Relaxed structures from a DFT study of Cu on In's site in InSb (F-43m)

They can include metastable forms and reference structures, such as a clean host or a free molecule. Learned potentials proposed many of the starting structures, and made any amorphous part.

A periodic cell (CuIn26Sb27, charge -2), relaxed in r2SCAN+rVV10 with forces of up to 0.14 eV/Å left:
54
Lattice="9.7811 0 -9.7811 0 9.7811 -9.7811 9.7811 9.7811 0" pbc="T T T"
In 12.969 12.971 -19.504
In 16.358 16.361 -19.475
Sb 11.209 11.237 -18.137
Sb 18.064 18.106 -18.061
Sb 14.661 14.652 -17.959
In 12.962 9.87 -16.381
In 9.837 12.969 -16.377
In 19.479 16.361 -16.351
In 16.281 13.045 -16.28
In 13.047 16.271 -16.298
In 16.34 19.512 -16.342
Sb 11.41 8.158 -14.71
Sb 8.143 11.423 -14.691
Sb 14.671 11.365 -14.673
Sb 11.384 14.651 -14.687
Sb 17.954 14.656 -14.66
Sb 14.671 17.927 -14.674
In 9.783 9.782 -13.062
In 13.062 13.045 -13.064
In 13.037 6.552 -13.034
In 16.38 9.867 -12.961
In 19.506 12.972 -12.971
In 6.539 13.059 -13.024
In 16.299 16.279 -13.045
In 9.876 16.358 -12.983
In 13.006 19.51 -13
Sb 11.42 4.874 -11.422
Sb 8.15 8.15 -11.412
Sb 14.71 8.156 -11.406
Sb 4.874 11.424 -11.418
Sb 11.415 11.416 -11.416
Sb 8.161 14.721 -11.404
Sb 14.68 14.658 -11.39
Sb 11.287 18.103 -11.275
Sb 18.125 11.249 -11.213
In 12.994 16.36 -9.856
In 9.782 6.497 -9.78
In 6.502 9.782 -9.778
In 13.06 9.78 -9.781
In 16.368 12.975 -9.835
In 9.783 13.061 -9.778
Cu 9.776 19.494 -9.787
Sb 11.404 14.72 -8.154
Sb 8.14 4.875 -8.142
Sb 11.412 8.147 -8.148
Sb 4.855 8.158 -8.149
Sb 8.148 11.415 -8.145
Sb 14.685 11.425 -8.143
In 6.531 6.552 -6.52
In 9.78 9.777 -6.496
In 13.027 13.058 -6.53
Sb 4.892 4.906 -4.888
Sb 11.417 11.421 -4.87
Sb 8.158 8.154 -4.844

A periodic cell (CuIn26Sb27, charge -1, net moment 1 μB), relaxed in r2SCAN+rVV10 with forces of up to 0.16 eV/Å left:
54
Lattice="9.7811 0 -9.7811 0 9.7811 -9.7811 9.7811 9.7811 0" pbc="T T T"
In 12.972 12.986 -19.5
In 16.359 16.362 -19.478
Sb 11.211 11.231 -18.133
Sb 18.081 18.083 -18.055
Sb 14.662 14.658 -17.948
In 12.963 9.873 -16.379
In 9.843 12.985 -16.375
In 16.281 13.048 -16.278
In 13.046 16.291 -16.296
In 19.5 16.351 -16.338
In 16.352 19.538 -16.339
Sb 11.415 8.155 -14.702
Sb 8.154 11.426 -14.685
Sb 14.67 11.362 -14.671
Sb 11.392 14.656 -14.683
Sb 17.948 14.655 -14.657
Sb 14.672 17.933 -14.67
In 9.785 9.783 -13.057
In 13.061 13.047 -13.063
In 13.048 6.566 -13.029
In 16.382 9.877 -12.959
In 19.514 12.995 -12.967
In 16.299 16.292 -13.042
In 9.869 16.361 -12.983
In 13.006 19.538 -12.988
Sb 11.426 4.88 -11.416
Sb 8.151 8.149 -11.409
Sb 14.717 8.159 -11.4
Sb 4.881 11.426 -11.407
Sb 11.415 11.414 -11.415
Sb 8.161 14.713 -11.401
Sb 14.681 14.656 -11.394
Sb 11.288 18.083 -11.259
Sb 18.128 11.25 -11.21
In 9.783 6.506 -9.777
In 6.507 9.785 -9.773
In 13.059 9.785 -9.782
In 16.37 12.996 -9.825
In 9.783 13.059 -9.778
In 13.003 16.352 -9.837
Cu 9.772 19.504 -9.789
Sb 8.144 4.88 -8.133
Sb 4.86 8.158 -8.145
Sb 11.412 8.152 -8.148
Sb 8.148 11.416 -8.142
Sb 14.69 11.419 -8.146
Sb 11.411 14.699 -8.147
In 3.258 3.279 -6.518
In 6.533 6.567 -6.511
In 9.779 9.785 -6.498
Sb 4.894 4.91 -4.886
Sb 11.414 11.418 -4.866
Sb 8.161 8.159 -4.84
In 6.536 3.29 -3.247

A periodic cell (CuIn63Sb64, charge -1, net moment 1 μB), relaxed in r2SCAN+rVV10:
128
Lattice="-13.0415 0 13.0415 0 13.0415 13.0415 -13.0415 13.0415 0" pbc="T T T"
In -6.504 3.258 3.248
In -9.795 6.544 3.248
Sb -11.411 11.416 4.849
Sb -4.889 4.897 4.892
Sb -8.153 8.162 4.889
Sb -14.662 14.675 4.859
In -9.796 3.258 6.54
In -13.051 6.52 6.53
In -6.519 6.539 6.522
In -9.792 9.811 6.503
In -19.559 13.043 6.524
In -13.037 13.037 6.486
In -16.283 16.304 6.507
Sb -11.401 8.156 8.143
Sb -14.665 11.415 8.143
Sb -8.142 11.41 8.15
Sb -11.412 14.667 8.136
Sb -8.149 4.897 8.152
Sb -4.884 8.16 8.156
Sb -17.928 14.684 8.151
Sb -14.673 17.942 8.154
In -9.788 6.522 9.792
In -13.043 9.778 9.778
In -6.494 9.811 9.798
In -16.302 13.039 9.78
In -9.773 13.049 9.774
In -19.573 16.304 9.797
In -13.032 16.307 9.774
In -16.281 19.593 9.8
Sb -11.406 4.863 11.409
Sb -14.666 8.142 11.416
Sb -8.139 8.156 11.404
Sb -17.938 11.415 11.417
Sb -11.405 11.412 11.408
Sb -4.843 11.42 11.417
Sb -21.22 14.675 11.42
Sb -14.671 14.679 11.411
Sb -8.136 14.668 11.415
Sb -17.927 17.943 11.409
Sb -11.413 17.943 11.416
Sb -14.663 21.235 11.418
In -19.553 6.52 13.034
In -13.041 6.488 13.041
In -16.303 9.778 13.041
In -9.777 9.777 13.045
In -19.595 13.037 13.046
In -13.04 13.043 13.043
In -6.486 13.038 13.038
In -16.307 16.307 13.05
In -9.773 16.307 13.036
In -13.041 19.598 13.042
Cu -13.047 26.053 13.036
In -22.898 16.239 13.101
In -19.568 19.561 13.052
In -16.239 22.886 13.107
Sb -24.632 14.503 14.491
Sb -14.517 24.594 14.523
Sb -14.674 4.864 14.677
Sb -11.415 8.14 14.668
Sb -17.939 8.157 14.682
Sb -21.231 11.417 14.672
Sb -14.674 11.412 14.679
Sb -8.141 11.415 14.668
Sb -17.944 14.667 14.67
Sb -11.408 14.678 14.676
Sb -4.857 14.672 14.666
Sb -21.214 17.91 14.659
Sb -14.667 17.943 14.67
Sb -8.149 17.94 14.677
Sb -17.919 21.201 14.664
Sb -11.413 21.228 14.671
In -22.901 13.118 16.223
In -26.021 16.239 16.224
In -13.101 22.883 16.245
In -16.234 26.047 16.238
In -16.291 6.523 16.296
In -19.579 9.81 16.293
In -13.037 9.777 16.307
In -16.308 13.049 16.312
In -9.778 13.039 16.306
In -19.578 16.3 16.305
In -13.047 16.307 16.311
In -22.822 19.551 16.302
In -16.306 19.567 16.31
In -19.554 22.821 16.303
Sb -14.678 8.157 17.944
Sb -17.933 11.411 17.942
Sb -11.415 11.415 17.944
Sb -21.214 14.651 17.91
Sb -14.668 14.668 17.948
Sb -8.149 14.681 17.936
Sb -24.465 17.91 17.909
Sb -17.931 17.919 17.934
Sb -11.407 17.939 17.935
Sb -21.192 21.188 17.931
Sb -14.66 21.202 17.923
Sb -17.912 24.463 17.914
In -22.819 16.301 19.545
In -16.283 9.812 19.589
In -13.044 13.039 19.6
In -19.563 13.06 19.562
In -16.304 16.301 19.581
In -26.071 19.561 19.555
In -19.561 19.557 19.563
In -22.82 22.821 19.57
In -16.302 22.821 19.557
Sb -14.666 11.42 21.242
Sb -17.912 14.65 21.213
Sb -11.417 14.673 21.23
Sb -21.191 17.919 21.193
Sb -14.657 17.91 21.216
Sb -24.459 21.199 21.203
Sb -17.929 21.189 21.196
Sb -21.209 24.462 21.213
In -19.544 16.301 22.82
In -22.814 19.567 22.818
In -16.3 19.551 22.825
In -19.567 22.821 22.825
In -16.223 13.121 22.901
In -13.1 16.242 22.9
In -26.014 22.885 22.883
In -22.885 26.047 22.892
Sb -17.908 17.91 24.468
Sb -21.203 21.202 24.465
Sb -14.494 14.507 24.632
Sb -24.602 24.594 24.607
In -16.226 16.241 26.027
In -22.88 22.884 26.026

A periodic cell (CuIn63Sb64, charge -2), relaxed in r2SCAN+rVV10:
128
Lattice="-13.0415 0 13.0415 0 13.0415 13.0415 -13.0415 13.0415 0" pbc="T T T"
Sb -4.889 4.897 4.889
Sb -8.154 8.162 4.886
Sb -11.419 11.417 4.851
Sb -14.676 14.673 4.857
In -6.521 6.534 6.521
In -9.799 9.804 6.503
In -13.047 13.043 6.489
In -16.289 16.297 6.509
Sb -11.411 8.155 8.146
Sb -14.673 11.414 8.142
Sb -8.15 11.412 8.149
Sb -17.933 14.677 8.149
Sb -11.417 14.669 8.141
Sb -8.152 4.897 8.152
Sb -4.885 8.161 8.156
Sb -14.673 17.939 8.152
In -9.793 6.518 9.792
In -13.049 9.78 9.778
In -6.503 9.804 9.799
In -16.305 13.04 9.777
In -9.78 13.049 9.778
In -19.572 16.298 9.792
In -13.036 16.307 9.777
In -16.281 19.588 9.8
Sb -11.409 4.864 11.409
Sb -14.67 8.143 11.413
Sb -8.147 8.155 11.411
Sb -17.94 11.414 11.41
Sb -11.41 11.41 11.41
Sb -4.853 11.416 11.42
Sb -21.22 14.673 11.405
Sb -14.672 14.675 11.409
Sb -8.145 14.669 11.416
Sb -17.928 17.939 11.408
Sb -11.412 17.941 11.413
Sb -14.663 21.237 11.417
In -13.043 6.49 13.041
In -16.305 9.779 13.035
In -9.779 9.779 13.048
In -19.592 13.042 13.037
In -13.041 13.042 13.042
In -6.492 13.043 13.046
In -16.304 16.307 13.046
In -9.778 16.307 13.038
In -13.041 19.594 13.042
Cu -13.043 26.058 13.041
In -22.894 16.229 13.099
In -19.568 19.556 13.052
In -16.241 22.885 13.119
Sb -24.619 14.504 14.499
Sb -14.519 24.611 14.518
Sb -14.673 4.862 14.673
Sb -11.414 8.141 14.669
Sb -17.935 8.154 14.673
Sb -21.229 11.416 14.664
Sb -14.672 11.409 14.673
Sb -8.143 11.413 14.673
Sb -17.938 14.669 14.666
Sb -11.409 14.673 14.674
Sb -4.862 14.673 14.677
Sb -21.212 17.909 14.656
Sb -14.669 17.941 14.67
Sb -8.153 17.94 14.675
Sb -17.924 21.198 14.664
Sb -11.417 21.238 14.666
In -22.896 13.111 16.227
In -26.023 16.227 16.226
In -13.119 22.887 16.24
In -16.245 26.017 16.242
In -16.289 6.517 16.29
In -19.578 9.805 16.286
In -13.035 9.779 16.305
In -16.303 13.048 16.305
In -9.777 13.039 16.307
In -19.575 16.301 16.302
In -13.045 16.306 16.306
In -6.512 16.298 16.291
In -22.823 19.544 16.301
In -16.308 19.568 16.309
In -9.8 19.589 16.284
In -19.555 22.815 16.307
Sb -14.671 8.154 17.936
Sb -17.93 11.412 17.935
Sb -11.41 11.412 17.94
Sb -21.209 14.656 17.914
Sb -14.665 14.668 17.941
Sb -8.15 14.677 17.934
Sb -24.468 17.906 17.91
Sb -17.932 17.923 17.932
Sb -11.409 17.939 17.93
Sb -21.195 21.184 17.928
Sb -14.664 21.2 17.924
Sb -17.923 24.46 17.921
In -22.822 16.301 19.548
In -16.282 9.803 19.582
In -13.036 13.042 19.594
In -19.562 13.055 19.562
In -16.303 16.3 19.576
In -9.794 16.297 19.574
In -26.07 19.556 19.556
In -19.562 19.556 19.562
In -13.053 19.557 19.568
In -22.816 22.815 19.57
In -16.308 22.816 19.555
In -19.562 26.076 19.562
Sb -14.661 11.416 21.233
Sb -17.914 14.656 21.211
Sb -11.406 14.673 21.224
Sb -21.192 17.923 21.192
Sb -14.656 17.909 21.212
Sb -24.458 21.198 21.2
Sb -17.93 21.184 21.195
Sb -21.201 24.46 21.202
In -19.55 16.3 22.822
In -16.302 19.544 22.823
In -22.814 19.568 22.818
In -19.57 22.815 22.818
In -16.229 13.11 22.897
In -13.101 16.229 22.896
In -26.002 22.886 22.886
In -22.88 26.017 22.882
Sb -17.913 17.909 24.467
Sb -21.2 21.2 24.463
Sb -14.503 14.506 24.621
Sb -24.605 24.615 24.607
In -16.231 16.229 26.024
In -22.884 22.888 26.008
In -19.556 19.557 26.073

A periodic cell (CuIn26Sb27, charge -1, net moment 1 μB), relaxed in HSE06:
54
Lattice="9.7811 0 -9.7811 0 9.7811 -9.7811 9.7811 9.7811 0" pbc="T T T"
In 12.979 12.995 -19.507
In 16.348 16.353 -19.492
Sb 11.233 11.248 -18.111
Sb 18.067 18.055 -18.047
Sb 14.663 14.658 -17.94
In 12.973 9.865 -16.369
In 9.836 12.996 -16.366
In 16.284 13.045 -16.281
In 13.045 16.295 -16.298
In 19.51 16.347 -16.332
In 16.35 19.547 -16.338
Sb 11.415 8.156 -14.694
Sb 8.154 11.423 -14.679
Sb 14.67 11.373 -14.671
Sb 11.401 14.657 -14.68
Sb 17.943 14.657 -14.659
Sb 14.673 17.931 -14.668
In 9.786 9.784 -13.053
In 13.059 13.045 -13.058
In 13.048 6.562 -13.03
In 3.224 9.766 -12.99
In 16.373 9.872 -12.968
In 19.515 13.002 -12.972
In 16.302 16.295 -13.038
In 9.854 16.352 -12.994
Sb 11.423 4.883 -11.415
Sb 8.153 8.151 -11.408
Sb 14.707 8.161 -11.402
Sb 4.885 11.423 -11.406
Sb 11.415 11.414 -11.412
Sb 8.162 14.701 -11.4
Sb 14.68 14.657 -11.399
Sb 11.295 18.055 -11.274
Sb 18.108 11.263 -11.231
In 9.783 6.509 -9.777
In 6.511 9.785 -9.773
In 13.057 9.786 -9.78
In 16.366 13.002 -9.824
In 9.784 13.056 -9.776
In 13.009 16.348 -9.828
Cu 9.775 19.511 -9.786
Sb 8.144 4.884 -8.137
Sb 4.869 8.157 -8.145
Sb 11.411 8.153 -8.149
Sb 8.15 11.414 -8.142
Sb 14.686 11.419 -8.147
Sb 11.412 14.691 -8.147
In 3.261 3.282 -6.516
In 6.532 6.563 -6.511
In 9.781 9.786 -6.5
Sb 4.895 4.909 -4.884
Sb 8.159 8.161 -4.85
Sb 11.413 11.42 -4.87
In 6.534 3.291 -3.248

A periodic cell (CuIn26Sb27, charge -2), relaxed in HSE06:
54
Lattice="9.7811 0 -9.7811 0 9.7811 -9.7811 9.7811 9.7811 0" pbc="T T T"
In 12.974 12.976 -19.512
In 16.35 16.354 -19.48
Sb 11.227 11.252 -18.12
Sb 14.659 14.652 -17.954
Sb 18.049 18.082 -18.048
In 12.968 9.863 -16.376
In 9.832 12.975 -16.372
In 16.284 13.045 -16.283
In 13.046 16.276 -16.298
In 19.484 16.355 -16.346
In 16.337 19.514 -16.339
Sb 11.407 8.157 -14.702
Sb 8.14 11.423 -14.687
Sb 14.67 11.372 -14.673
Sb 11.39 14.651 -14.687
Sb 17.95 14.655 -14.66
Sb 14.67 17.926 -14.673
In 9.78 9.785 -13.06
In 13.059 13.045 -13.061
In 13.04 6.553 -13.035
In 16.374 9.863 -12.966
In 19.511 12.979 -12.974
In 6.537 13.062 -13.027
In 16.299 16.281 -13.044
In 9.868 16.353 -12.99
In 13.008 19.513 -13.002
Sb 11.42 4.88 -11.421
Sb 8.15 8.149 -11.412
Sb 14.703 8.157 -11.404
Sb 4.879 11.423 -11.42
Sb 11.413 11.414 -11.414
Sb 8.16 14.713 -11.403
Sb 14.681 14.656 -11.394
Sb 11.301 18.081 -11.289
Sb 18.107 11.264 -11.23
In 13 16.354 -9.853
In 9.781 6.499 -9.78
In 6.504 9.784 -9.78
In 13.059 9.783 -9.778
In 16.364 12.981 -9.829
In 9.783 13.06 -9.778
Cu 9.776 19.494 -9.787
Sb 4.864 8.157 -8.152
Sb 11.406 14.712 -8.154
Sb 8.14 4.881 -8.141
Sb 11.411 8.147 -8.149
Sb 8.15 11.413 -8.146
Sb 14.682 11.424 -8.141
In 3.249 3.28 -6.527
In 6.529 6.553 -6.518
In 9.783 9.781 -6.498
Sb 4.892 4.907 -4.888
Sb 8.159 8.156 -4.853
Sb 11.42 11.422 -4.873

A periodic cell (CuIn26Sb27), relaxed in HSE06:
54
Lattice="9.7811 0 -9.7811 0 9.7811 -9.7811 9.7811 9.7811 0" pbc="T T T"
In 12.962 12.99 -19.52
In 16.332 16.335 -19.522
Sb 11.216 11.218 -18.125
Sb 18.057 18.021 -18.069
Sb 14.646 14.646 -17.954
In 12.961 9.855 -16.38
In 9.826 12.992 -16.38
In 16.27 13.043 -16.298
In 19.507 16.336 -16.343
Sb 11.406 8.138 -14.705
Sb 8.152 11.4 -14.692
Sb 14.653 11.365 -14.689
Sb 11.39 14.647 -14.696
Sb 17.921 14.651 -14.673
Sb 14.66 17.924 -14.68
In 9.785 9.777 -13.059
In 13.046 13.044 -13.071
In 13.035 6.551 -13.043
In 16.35 9.862 -12.994
In 19.492 13.004 -12.989
In 9.824 16.335 -13.013
In 16.293 16.307 -13.046
Sb 11.407 4.863 -11.429
Sb 8.149 8.142 -11.414
Sb 14.692 8.144 -11.419
Sb 4.87 11.398 -11.41
Sb 11.41 11.403 -11.423
Sb 8.146 14.669 -11.416
Sb 14.669 14.651 -11.417
Sb 18.088 11.236 -11.254
Sb 11.271 18.021 -11.285
In 9.776 6.503 -9.787
In 6.504 9.778 -9.777
In 13.047 9.778 -9.795
In 9.778 13.046 -9.785
In 16.353 13.002 -9.844
In 12.997 16.338 -9.83
Cu 9.759 19.504 -9.802
Sb 8.134 4.864 -8.153
Sb 4.859 8.14 -8.155
Sb 11.399 8.143 -8.161
Sb 8.139 11.404 -8.151
Sb 14.679 11.402 -8.164
Sb 11.408 14.667 -8.152
In 16.344 9.768 -6.574
In 3.259 3.273 -6.52
In 13.033 6.516 -6.53
In 6.519 6.552 -6.526
In 9.768 9.779 -6.514
Sb 4.888 4.889 -4.892
Sb 8.143 8.144 -4.869
Sb 11.395 11.405 -4.881
In 6.518 3.27 -3.263
In 12.983 9.77 -3.217

A periodic cell (CuIn26Sb27, charge -1, net moment 1 μB), relaxed in DD-RSH-CAM:
54
Lattice="9.7811 0 -9.7811 0 9.7811 -9.7811 9.7811 9.7811 0" pbc="T T T"
In 12.978 12.994 -19.503
In 16.348 16.353 -19.486
Sb 11.23 11.25 -18.114
Sb 18.055 18.054 -18.035
Sb 14.662 14.657 -17.942
In 12.97 9.872 -16.372
In 9.841 12.994 -16.367
In 16.283 13.046 -16.28
In 13.045 16.295 -16.298
In 19.504 16.346 -16.331
In 16.345 19.545 -16.333
Sb 11.417 8.155 -14.698
Sb 8.154 11.425 -14.681
Sb 14.67 11.37 -14.671
Sb 11.4 14.656 -14.681
Sb 17.943 14.656 -14.659
Sb 14.673 17.93 -14.669
In 9.786 9.784 -13.056
In 13.06 13.045 -13.059
In 13.048 6.563 -13.029
In 3.229 9.764 -12.995
In 16.376 9.879 -12.965
In 19.511 13.001 -12.972
In 16.301 16.295 -13.039
In 9.86 16.353 -12.994
Sb 11.425 4.881 -11.417
Sb 8.153 8.151 -11.407
Sb 14.712 8.161 -11.403
Sb 4.884 11.426 -11.407
Sb 11.415 11.413 -11.413
Sb 8.161 14.705 -11.401
Sb 14.681 14.656 -11.399
Sb 11.309 18.054 -11.285
Sb 18.109 11.268 -11.23
In 9.783 6.506 -9.777
In 6.508 9.786 -9.773
In 13.06 9.787 -9.781
In 16.366 13.002 -9.828
In 9.784 13.058 -9.776
In 13.01 16.347 -9.832
Cu 9.773 19.498 -9.788
Sb 8.143 4.881 -8.135
Sb 4.865 8.157 -8.143
Sb 11.41 8.153 -8.149
Sb 8.15 11.413 -8.142
Sb 14.688 11.421 -8.146
Sb 11.413 14.694 -8.146
In 3.261 3.282 -6.516
In 6.532 6.564 -6.511
In 9.781 9.787 -6.497
Sb 4.895 4.909 -4.884
Sb 11.414 11.422 -4.869
Sb 8.158 8.16 -4.846
In 6.535 3.291 -3.248

A periodic cell (CuIn26Sb27, charge -2), relaxed in DD-RSH-CAM:
54
Lattice="9.7811 0 -9.7811 0 9.7811 -9.7811 9.7811 9.7811 0" pbc="T T T"
In 12.974 12.977 -19.509
In 16.348 16.353 -19.477
Sb 11.227 11.256 -18.12
Sb 14.659 14.65 -17.954
Sb 18.04 18.078 -18.038
In 12.966 9.868 -16.378
In 9.835 12.975 -16.372
In 16.283 13.044 -16.283
In 13.045 16.275 -16.299
In 19.481 16.354 -16.344
In 16.333 19.514 -16.335
Sb 11.409 8.157 -14.705
Sb 8.14 11.424 -14.688
Sb 14.67 11.37 -14.673
Sb 11.389 14.65 -14.687
Sb 17.95 14.654 -14.66
Sb 14.67 17.923 -14.673
In 9.78 9.784 -13.062
In 13.06 13.045 -13.061
In 13.04 6.554 -13.036
In 16.375 9.868 -12.965
In 19.509 12.98 -12.975
In 6.538 13.064 -13.026
In 16.299 16.281 -13.044
In 9.872 16.352 -12.992
In 13.012 19.513 -13.006
Sb 11.422 4.879 -11.423
Sb 8.151 8.15 -11.411
Sb 14.706 8.157 -11.406
Sb 4.879 11.425 -11.421
Sb 11.413 11.414 -11.414
Sb 8.16 14.716 -11.403
Sb 14.681 14.655 -11.394
Sb 11.311 18.076 -11.298
Sb 18.106 11.27 -11.231
In 13.002 16.352 -9.855
In 9.781 6.497 -9.78
In 6.502 9.784 -9.78
In 13.06 9.783 -9.779
In 16.363 12.982 -9.831
In 9.783 13.061 -9.778
Cu 9.775 19.485 -9.788
Sb 11.406 14.714 -8.154
Sb 8.139 4.879 -8.14
Sb 11.411 8.147 -8.15
Sb 4.861 8.157 -8.15
Sb 8.15 11.413 -8.146
Sb 14.682 11.425 -8.141
In 3.248 3.281 -6.528
In 6.529 6.554 -6.518
In 9.783 9.781 -6.497
Sb 4.892 4.908 -4.888
Sb 11.42 11.423 -4.873
Sb 8.157 8.156 -4.85

A periodic cell (CuIn26Sb27), relaxed in DD-RSH-CAM:
54
Lattice="9.7811 0 -9.7811 0 9.7811 -9.7811 9.7811 9.7811 0" pbc="T T T"
In 12.961 12.988 -19.514
In 16.332 16.335 -19.516
Sb 11.213 11.22 -18.129
Sb 18.044 18.02 -18.056
Sb 14.645 14.645 -17.955
In 12.958 9.863 -16.384
In 9.832 12.99 -16.382
In 16.34 19.548 -16.351
In 16.269 13.044 -16.297
In 19.502 16.336 -16.342
Sb 11.408 8.138 -14.709
Sb 8.151 11.403 -14.694
Sb 14.653 11.361 -14.69
Sb 11.389 14.646 -14.697
Sb 17.921 14.65 -14.673
Sb 14.659 17.924 -14.68
In 9.785 9.778 -13.062
In 13.047 13.045 -13.072
In 13.035 6.552 -13.042
In 16.352 9.87 -12.992
In 19.486 13.003 -12.988
In 9.829 16.335 -13.013
In 16.293 16.308 -13.046
Sb 11.409 4.86 -11.43
Sb 8.15 8.143 -11.413
Sb 14.697 8.144 -11.421
Sb 4.868 11.401 -11.411
Sb 11.41 11.403 -11.423
Sb 14.67 14.65 -11.417
Sb 8.145 14.671 -11.417
Sb 18.089 11.239 -11.252
Sb 11.285 18.02 -11.297
In 9.776 6.499 -9.786
In 6.502 9.778 -9.777
In 13.05 9.779 -9.795
In 9.778 13.049 -9.785
In 16.354 13.001 -9.849
In 12.998 16.337 -9.835
Cu 9.758 19.491 -9.803
Sb 8.133 4.861 -8.151
Sb 4.855 8.14 -8.153
Sb 11.399 8.143 -8.162
Sb 8.139 11.403 -8.151
Sb 14.681 11.405 -8.163
Sb 11.409 14.669 -8.15
In 3.26 3.272 -6.52
In 13.033 6.517 -6.53
In 6.52 6.553 -6.526
In 9.768 9.78 -6.511
Sb 4.889 4.891 -4.892
Sb 8.142 8.143 -4.864
Sb 11.396 11.408 -4.879
In 6.518 3.269 -3.263
In 12.987 9.768 -3.221
